Relaxed structures: CoNi3Si8

One point defect at a time was put into CoNi3Si8: Si vacancy; Ni-on-Si antisite; Si-on-Ni antisite. The perfect cell has 24 atoms. Its lattice was held, and the atoms relaxed.

A neutral Si vacancy in CoNi3Si8 (Pm-3m), 24-atom cell, relaxed in PBEsol (VASP):
{"group": "R3m", "cell": {"a": 7.574, "c": 18.553}, "sites": [["Co", "3a", 0, 0, 0.0044], ["Co", "3a", 0, 0, 0.4996], ["Ni", "9b", 0.0013, 0.5007, 0.9996], ["Ni", "9b", 0.1679, 0.3358, 0.8329], ["Si", "3a", 0, 0, 0.125], ["Si", "3a", 0, 0, 0.3757], ["Si", "3a", 0, 0, 0.6234], ["Si", "9b", 0.0098, 0.5049, 0.6241], ["Si", "9b", 0.167, 0.334, 0.7081], ["Si", "9b", 0.1672, 0.3344, 0.4595], ["Si", "9b", 0.1681, 0.3363, 0.2078]]}

A neutral Ni-on-Si antisite in CoNi3Si8 (Pm-3m), 24-atom cell, relaxed in PBEsol (VASP):
{"group": "R3m", "cell": {"a": 7.574, "c": 18.553}, "sites": [["Co", "3a", 0, 0, 0.0053], ["Co", "3a", 0, 0, 0.5004], ["Ni", "3a", 0, 0, 0.8747], ["Ni", "9b", 0.0005, 0.5003, 0.9998], ["Ni", "9b", 0.1722, 0.3444, 0.832], ["Si", "3a", 0, 0, 0.1245], ["Si", "3a", 0, 0, 0.3763], ["Si", "3a", 0, 0, 0.6239], ["Si", "9b", 0.0148, 0.5074, 0.6225], ["Si", "9b", 0.1677, 0.3354, 0.708], ["Si", "9b", 0.1684, 0.3368, 0.208], ["Si", "9b", 0.1703, 0.3407, 0.4613]]}

A neutral Si-on-Ni antisite in CoNi3Si8 (Pm-3m), 24-atom cell, relaxed in PBEsol (VASP):
{"group": "I4/mmm", "cell": {"a": 7.574, "c": 10.712}, "sites": [["Co", "4c", 0, 0.5, 0], ["Ni", "2b", 0, 0, 0.5], ["Ni", "8f", 0.25, 0.25, 0.25], ["Si", "2a", 0, 0, 0], ["Si", "16n", 0, 0.2501, 0.3768], ["Si", "16n", 0, 0.2607, 0.1285]]}
